Relaxed structures: Hf2Ge

Biaxial strain was applied to Hf2Ge in the (001) plane. Positive strain is tensile. The atoms and the rest of the lattice relaxed, so that the only stress is the imposed one.

Hf2Ge (I4/mcm), -1% biaxial strain in the (001) plane, relaxed in r2SCAN (our DFT code):
{"group": "I4/mcm", "cell": {"a": 6.541, "c": 5.304}, "sites": [["Ge", "4a", 0, 0, 0.25], ["Hf", "8h", 0.1552, 0.3448, 0.5]]}

Hf2Ge (I4/mcm), -1% biaxial strain in the (001) plane, relaxed in PBEsol (our DFT code):
{"group": "I4/mcm", "cell": {"a": 6.49, "c": 5.274}, "sites": [["Ge", "4a", 0, 0, 0.25], ["Hf", "8h", 0.1554, 0.3446, 0.5]]}

Hf2Ge (I4/mcm), -1% biaxial strain in the (001) plane, relaxed in r2SCAN+SOC (our DFT code):
{"group": "I4/mcm", "cell": {"a": 6.536, "c": 5.301}, "sites": [["Ge", "4a", 0, 0, 0.25], ["Hf", "8h", 0.1553, 0.3447, 0.5]]}

Hf2Ge (I4/mcm), -1% biaxial strain in the (001) plane, relaxed in HISS (our DFT code):
{"group": "I4/mcm", "cell": {"a": 6.557, "c": 5.289}, "sites": [["Ge", "4a", 0, 0, 0.25], ["Hf", "8h", 0.1554, 0.3446, 0.5]]}

Hf2Ge (I4/mcm), -1% biaxial strain in the (001) plane, relaxed in HSE06 (our DFT code):
{"group": "I4/mcm", "cell": {"a": 6.567, "c": 5.319}, "sites": [["Ge", "4a", 0, 0, 0.25], ["Hf", "8h", 0.1556, 0.3444, 0.5]]}

Hf2Ge (I4/mcm), -2% biaxial strain in the (001) plane, relaxed in r2SCAN (our DFT code):
{"group": "I4/mcm", "cell": {"a": 6.475, "c": 5.334}, "sites": [["Ge", "4a", 0, 0, 0.25], ["Hf", "8h", 0.1554, 0.3446, 0]]}

Hf2Ge (I4/mcm), -2% biaxial strain in the (001) plane, relaxed in PBEsol (our DFT code):
{"group": "I4/mcm", "cell": {"a": 6.424, "c": 5.308}, "sites": [["Ge", "4a", 0, 0, 0.25], ["Hf", "8h", 0.1556, 0.3444, 0]]}

Hf2Ge (I4/mcm), -2% biaxial strain in the (001) plane, relaxed in r2SCAN+SOC (our DFT code):
{"group": "I4/mcm", "cell": {"a": 6.47, "c": 5.331}, "sites": [["Ge", "4a", 0, 0, 0.25], ["Hf", "8h", 0.1555, 0.3445, 0]]}

Hf2Ge (I4/mcm), -2% biaxial strain in the (001) plane, relaxed in HISS (our DFT code):
{"group": "I4/mcm", "cell": {"a": 6.491, "c": 5.333}, "sites": [["Ge", "4a", 0, 0, 0.25], ["Hf", "8h", 0.156, 0.344, 0]]}

Hf2Ge (I4/mcm), -2% biaxial strain in the (001) plane, relaxed in HSE06 (our DFT code):
{"group": "I4/mcm", "cell": {"a": 6.501, "c": 5.36}, "sites": [["Ge", "4a", 0, 0, 0.25], ["Hf", "8h", 0.156, 0.344, 0]]}

Hf2Ge (I4/mcm), -3% biaxial strain in the (001) plane, relaxed in r2SCAN (our DFT code):
{"group": "I4/mcm", "cell": {"a": 6.409, "c": 5.373}, "sites": [["Ge", "4a", 0, 0, 0.25], ["Hf", "8h", 0.1556, 0.3444, 0]]}

Hf2Ge (I4/mcm), -3% biaxial strain in the (001) plane, relaxed in PBEsol (our DFT code):
{"group": "I4/mcm", "cell": {"a": 6.359, "c": 5.357}, "sites": [["Ge", "4a", 0, 0, 0.25], ["Hf", "8h", 0.156, 0.344, 0]]}

Hf2Ge (I4/mcm), -3% biaxial strain in the (001) plane, relaxed in r2SCAN+SOC (our DFT code):
{"group": "I4/mcm", "cell": {"a": 6.404, "c": 5.37}, "sites": [["Ge", "4a", 0, 0, 0.25], ["Hf", "8h", 0.1557, 0.3443, 0]]}

Hf2Ge (I4/mcm), -3% biaxial strain in the (001) plane, relaxed in HISS (our DFT code):
{"group": "I4/mcm", "cell": {"a": 6.425, "c": 5.369}, "sites": [["Ge", "4a", 0, 0, 0.25], ["Hf", "8h", 0.1563, 0.3437, 0]]}

Hf2Ge (I4/mcm), -3% biaxial strain in the (001) plane, relaxed in HSE06 (our DFT code):
{"group": "I4/mcm", "cell": {"a": 6.435, "c": 5.394}, "sites": [["Ge", "4a", 0, 0, 0.25], ["Hf", "8h", 0.1563, 0.3437, 0]]}

Hf2Ge (I4/mcm), -3% biaxial strain in the (001) plane, relaxed in rev-vdW-DF2 (CP2K):
{"group": "I4/mcm", "cell": {"a": 6.42, "c": 5.416}, "sites": [["Ge", "4a", 0, 0, 0.25], ["Hf", "8h", 0.156, 0.344, 0]]}

Hf2Ge (I4/mcm), -3% biaxial strain in the (001) plane, other dimensions held, relaxed in r2SCAN (our DFT code):
{"group": "I4/mcm", "cell": {"a": 6.409, "c": 5.276}, "sites": [["Ge", "4a", 0, 0, 0.25], ["Hf", "8h", 0.1552, 0.3448, 0]]}

Hf2Ge (I4/mcm), -3% biaxial strain in the (001) plane, other dimensions held, relaxed in PBEsol (our DFT code):
{"group": "I4/mcm", "cell": {"a": 6.359, "c": 5.245}, "sites": [["Ge", "4a", 0, 0, 0.25], ["Hf", "8h", 0.1554, 0.3446, 0]]}

Hf2Ge (I4/mcm), -3% biaxial strain in the (001) plane, other dimensions held, relaxed in r2SCAN+SOC (our DFT code):
{"group": "I4/mcm", "cell": {"a": 6.404, "c": 5.273}, "sites": [["Ge", "4a", 0, 0, 0.25], ["Hf", "8h", 0.1552, 0.3448, 0]]}

Hf2Ge (I4/mcm), -3% biaxial strain in the (001) plane, other dimensions held, relaxed in HISS (our DFT code):
{"group": "I4/mcm", "cell": {"a": 6.425, "c": 5.247}, "sites": [["Ge", "4a", 0, 0, 0.25], ["Hf", "8h", 0.1555, 0.3445, 0]]}

Hf2Ge (I4/mcm), -3% biaxial strain in the (001) plane, other dimensions held, relaxed in HSE06 (our DFT code):
{"group": "I4/mcm", "cell": {"a": 6.435, "c": 5.273}, "sites": [["Ge", "4a", 0, 0, 0.25], ["Hf", "8h", 0.1556, 0.3444, 0]]}
